Relaxed structures: WMoSe4

One point defect at a time was put into WMoSe4: Mo-on-Se antisite (next to 3 W); H interstitial. The perfect cell has 24 atoms. Its lattice was held, and the atoms relaxed.

A neutral Mo-on-Se antisite (next to 3 W) in WMoSe4 (P-6m2), 24-atom cell, spin-polarized, relaxed in rev-vdW-DF2 (VASP):
{"group": "P3m1", "cell": {"a": 6.606, "c": 13.067}, "sites": [["Mo", "1a", 0, 0, 0.5028], ["Mo", "1a", 0, 0, 0.8503], ["Mo", "3d", 0.0006, 0.5003, 0.5051], ["Se", "1a", 0, 0, 0.1306], ["Se", "1b", "1/3", "2/3", 0.3761], ["Se", "1b", "1/3", "2/3", 0.6333], ["Se", "3d", 0.004, 0.502, 0.8672], ["Se", "3d", 0.3295, 0.1648, 0.6332], ["Se", "3d", 0.3349, 0.1674, 0.3757], ["Se", "3d", 0.5, 0, 0.1254], ["W", "1b", "1/3", "2/3", 0.9975], ["W", "3d", 0.3199, 0.16, 0.9966]]}

A neutral H interstitial in WMoSe4 (P-6m2), 24-atom cell, relaxed in rev-vdW-DF2 (VASP):
{"group": "P-6m2", "cell": {"a": 6.606, "c": 13.067}, "sites": [["H", "1a", 0, 0, 0], ["Mo", "1d", "1/3", "2/3", 0.5], ["Mo", "3k", 0.3338, 0.1669, 0.5], ["Se", "2h", "1/3", "2/3", 0.1356], ["Se", "2i", "2/3", "1/3", 0.3713], ["Se", "6n", 0.1666, 0.3333, 0.3715], ["Se", "6n", 0.3357, 0.1678, 0.1303], ["W", "1e", "2/3", "1/3", 0], ["W", "3j", 0.1733, 0.3466, 0]]}
